Relaxed structures: HfTiO4

Films of HfTiO4 with (010) faces were cut to different thicknesses. Each has the bulk's composition, and bare surfaces. Indices refer to the conventional cell of the ordered crystal (Pc). The in-plane lattice was held at the bulk's, and all atoms relaxed.

The (010) surface of HfTiO4 (Pc), 5.3 Å film, relaxed in PBEsol (VASP):
12
Lattice="4.9763 -0.0003 0 -0.4368 4.8206 0 0 0 17.4877" pbc="T T F"
O 2.714 0.118 6.558
O 0.011 2.292 6.558
Ti 3.85 1.205 7.455
Hf 1.144 3.615 7.567
O 2.675 2.464 8.245
O -0.388 4.767 8.245
O 0.187 2.464 9.243
O 2.101 4.767 9.243
Hf 3.632 3.615 9.921
Ti 1.362 1.205 10.033
O 0.225 0.118 10.93
O 2.499 2.292 10.93

The (010) surface of HfTiO4 (Pc), 10.5 Å film, relaxed in PBEsol (VASP):
24
Lattice="4.9763 -0.0003 0 -0.4368 4.8206 0 0 0 22.7568" pbc="T T F"
O 2.772 0.099 6.602
O -0.048 2.311 6.602
Ti 3.85 1.205 7.572
Hf 1.143 3.615 7.575
O 2.561 2.412 8.363
O -0.273 4.818 8.364
O 2.689 0.014 9.176
O 0.035 2.396 9.176
Ti 1.362 1.205 9.842
Hf 3.632 3.615 10.139
O 2.098 2.47 10.946
O 0.19 4.761 10.946
O 4.586 2.47 11.811
O 2.678 4.761 11.811
Hf 1.144 3.615 12.618
Ti 3.85 1.205 12.915
O 0.201 0.014 13.58
O 2.523 2.396 13.58
O 0.073 2.412 14.394
O 2.215 4.818 14.393
Ti 1.362 1.205 15.185
Hf 3.632 3.615 15.182
O 0.283 0.099 16.155
O 2.441 2.311 16.155

The (010) surface of HfTiO4 (Pc), 15.8 Å film, relaxed in PBEsol (VASP):
36
Lattice="4.9763 -0.0003 0 -0.4368 4.8206 0 0 0 28.0258" pbc="T T F"
O 2.771 0.099 6.651
O -0.048 2.311 6.651
Ti 3.85 1.205 7.621
Hf 1.143 3.615 7.627
O 2.564 2.412 8.418
O -0.276 4.819 8.417
O 2.682 0.01 9.222
O 0.042 2.4 9.222
Ti 1.362 1.205 9.888
Hf 3.632 3.615 10.191
O 2.091 2.464 11.006
O 0.196 4.767 11.005
O 4.567 2.48 11.84
O 2.696 4.751 11.84
Hf 1.144 3.615 12.651
Ti 3.85 1.205 12.965
O 0.222 0.024 13.665
O 2.505 2.388 13.666
O 2.71 0.024 14.361
O 0.016 2.389 14.36
Ti 1.362 1.205 15.061
Hf 3.632 3.615 15.375
O 2.079 2.48 16.186
O 0.208 4.751 16.186
O 4.58 2.463 17.019
O 2.684 4.767 17.02
Hf 1.143 3.615 17.834
Ti 3.85 1.205 18.138
O 0.194 0.01 18.804
O 2.531 2.4 18.804
O 0.076 2.413 19.608
O 2.212 4.818 19.609
Ti 1.362 1.205 20.405
Hf 3.632 3.615 20.399
O 0.283 0.099 21.375
O 2.44 2.31 21.375
